Relaxed structures: MgCdSe2

In MgCdSe2, every Se atom was replaced by S or Te. Each began in the structure of MgCdSe2, and the atoms and the lattice relaxed within its symmetry.

MgCdSe2 (P3m1), relaxed in RPBE (SIESTA):
{"group": "P3m1", "cell": {"a": 4.373, "c": 7.093}, "sites": [["Cd", "1b", "1/3", "2/3", 0.5016], ["Mg", "1a", 0, 0, 0.9971], ["Se", "1a", 0, 0, 0.3688], ["Se", "1b", "1/3", "2/3", 0.8843]]}

MgCdTe2 (P3m1), relaxed in RPBE (SIESTA):
{"group": "P3m1", "cell": {"a": 4.696, "c": 7.638}, "sites": [["Cd", "1b", "1/3", "2/3", 0.501], ["Mg", "1a", 0, 0, 0.9984], ["Te", "1a", 0, 0, 0.3722], ["Te", "1b", "1/3", "2/3", 0.8801]]}

MgCdS2 (P3m1), held on the lattice of MgCdSe2, relaxed in r2SCAN (GPAW):
{"group": "P3m1", "cell": {"a": 4.279, "c": 6.946}, "sites": [["Cd", "1b", "1/3", "2/3", 0.5009], ["Mg", "1a", 0, 0, 0.9978], ["S", "1a", 0, 0, 0.3688], ["S", "1b", "1/3", "2/3", 0.8842]]}

MgCdS2 (P3m1), held on the lattice of MgCdSe2, relaxed in RPBE (SIESTA):
{"group": "P3m1", "cell": {"a": 4.373, "c": 7.094}, "sites": [["Cd", "1b", "1/3", "2/3", 0.5], ["Mg", "1a", 0, 0, 0.9984], ["S", "1a", 0, 0, 0.3699], ["S", "1b", "1/3", "2/3", 0.8834]]}
